Crystal record: Mg3Zn3In4N8 (C2)

Mg3Zn3In4N8 was built from Mg3Al2N4 (C2/c) by replacing 50% of the Mg by Zn in an ordered pattern, then replacing Al by In.

Method
VASP relaxed the cell in r2SCAN, with PBE PAW potentials (N, Mg, Zn, In_d), a 520 eV cutoff, Gaussian smearing of 0.02 eV. That geometry also served for the hybrid PBE0 (VASP). A copy was also relaxed with PBEsol (VASP).

Computing times, on virtual CPUs of a shared server
Method | k-points | One run
r2SCAN (VASP) | 4×4×4 | not given
r2SCAN (GPAW) | 4×4×4 | 7.3 min on 8 CPUs
PBEsol (VASP) | 4×4×4 | not given
mBJ (VASP) | 4×4×4 | not given
PBE0 (VASP) | 2×2×2 | not given
One run is the wall time to compute the 18-atom cell from scratch, at fixed geometry with those k-points, plus any analysis of its bands, orbitals and charges, which differs between methods.

Structure
{"space_group": "C2 (No. 5)", "abc_angstrom": [12.038, 6.992, 5.853], "angles": [90, 93.84, 90], "sites": [["N", "4c", 0.1401, 0.1377, 0.663], ["N", "4c", 0.1196, 0.878, 0.1641], ["N", "4c", 0.3984, 0.1068, 0.2917], ["N", "4c", 0.1132, 0.3864, 0.2035], ["Zn", "4c", 0.1207, 0.1232, 0.3203], ["Mg", "4c", 0.4231, 0.3881, 0.1901], ["Mg", "2b", 0, 0.3998, 0.5], ["Zn", "2a", 0, 0.5286, 0], ["In", "4c", 0.3233, 0.1361, 0.6108], ["In", "4c", 0.3042, 0.8793, 0.112]]}

Properties
Property | r2SCAN | PBE0 | PBEsol
Band gap (eV) | 0.31 | 1.70 | 0.00
Formation energy (eV/atom) | −0.174 | n/a | −0.093
Volume per atom (Å³) | 13.65 | n/a | 13.57
Harmonic-mean electron mass (m_e) | 0.062 | n/a | n/a

In r2SCAN the gap is direct; the valence edge is mainly N p.

Stability
At 0 K, the machine-learned potential PET-OMat-S finds no imaginary vibration in a supercell of 36 atoms.